Relaxed structures: NiAg3

Films of NiAg3 with (110) faces were cut to different thicknesses. Each has the bulk's composition, and bare surfaces. Indices refer to the conventional cell of the ordered crystal (P4/mmm). On the cubic axes of the simpler crystal in which Ni and Ag aren't told apart, (110) is of the type {100}. The in-plane lattice was held at the bulk's, and all atoms relaxed.

The (110) surface of NiAg3 (P4/mmm), 4.0 Å film, relaxed in PBEsol (VASP):
8
Lattice="7.5636 0 0 0 3.9831 0 0 0 14.9916" pbc="T T F"
Ag 1.785 0 6.437
Ag 5.779 0 6.437
Ag 3.782 1.992 6.504
Ni 0 1.992 6.78
Ni 0 0 8.211
Ag 3.782 0 8.488
Ag 1.785 1.992 8.555
Ag 5.779 1.992 8.555

The (110) surface of NiAg3 (P4/mmm), 6.0 Å film, relaxed in PBEsol (VASP):
12
Lattice="7.5636 0 0 0 3.9831 0 0 0 16.9832" pbc="T T F"
Ag 3.782 1.992 6.39
Ag 1.666 0 6.476
Ag 5.897 0 6.476
Ni 0 1.992 6.901
Ni 0 0 8.492
Ag 3.782 0 8.492
Ag 1.928 1.992 8.492
Ag 5.636 1.992 8.492
Ni 0 1.992 10.082
Ag 1.666 0 10.507
Ag 5.897 0 10.507
Ag 3.782 1.992 10.594

The (110) surface of NiAg3 (P4/mmm), 8.0 Å film, relaxed in PBEsol (VASP):
16
Lattice="7.5636 0 0 0 3.9831 0 0 0 18.9749" pbc="T T F"
Ag 3.782 1.992 6.414
Ag 1.655 0 6.479
Ag 5.909 0 6.479
Ni 0 1.992 6.842
Ag 3.782 0 8.392
Ni 0 0 8.52
Ag 1.831 1.992 8.518
Ag 5.733 1.992 8.518
Ag 1.831 0 10.457
Ag 5.733 0 10.457
Ni 0 1.992 10.454
Ag 3.782 1.992 10.583
Ni 0 0 12.133
Ag 1.655 1.992 12.495
Ag 5.909 1.992 12.495
Ag 3.782 0 12.56
